Crystal record: MgCu2GeSe4 (I-42m)

The starting structure is a calculated one, made by putting other elements into a structure from the Materials Project or the Crystallography Open Database and relaxing it with the learned potential PET-OMat.

Structure relaxed by r2SCAN in the program VASP. Also run on that structure: the hybrid HSE06 (VASP). Relaxed separately: PBEsol (Quantum ESPRESSO).

Computing times, on virtual CPUs of a shared Intel Xeon server
Method | k-points | One run
r2SCAN (VASP) | 6×6×6 | not given
r2SCAN (GPAW) | 6×6×6 | 4.2 min on 8 CPUs
PBEsol (Quantum ESPRESSO) | 6×6×6 | not given
rSCAN (GPAW) | 6×6×6 | 8.4 min on 2 CPUs
PBEsol0 (VASP) | 4×4×4 | not given
HSE06 (VASP) | 4×4×4 | not given
One run is the wall time to compute the 8-atom cell from scratch, at fixed geometry with those k-points, plus any analysis of its bands, orbitals and charges, which differs between methods.

The crystal is tetragonal (I-42m). Its primitive cell in POSCAR format:
MgCu2GeSe4
1.0
-2.8588 2.8588 5.5334
2.8588 -2.8588 5.5334
2.8588 2.8588 -5.5334
Mg Cu Ge Se
1 2 1 4
Direct
0 0 0
0.25 0.75 0.5
0.75 0.25 0.5
0.5 0.5 0
0.132 0.6039 0
0.3961 0.3961 0.5281
0.6039 0.132 0
0.868 0.868 0.4719

Mg has 4 Se at 2.59 Å; Cu has 4 Se at 2.41 Å; Ge has 4 Se at 2.40 Å.

At 0 K, N12 in the program VASP finds no imaginary vibration at the zone centre.

Property | r2SCAN | HSE06 | PBEsol
Band gap (eV) | 0.45 | 1.22 | 0.10
Formation energy (eV/atom) | −0.587 | n/a | −0.463
Volume per atom (Å³) | 22.61 | n/a | 22.22
Harmonic-mean electron mass (m_e) | 0.093 | n/a | n/a
Harmonic-mean hole mass (m_e) | 0.25 | n/a | n/a

In r2SCAN the gap is direct; the valence edge is mainly Cu d and Se p; the conduction edge is mainly Se p, Se s and Ge s. The hybrid PBEsol0 in the program VASP disagrees on the band gap, giving 1.76 eV.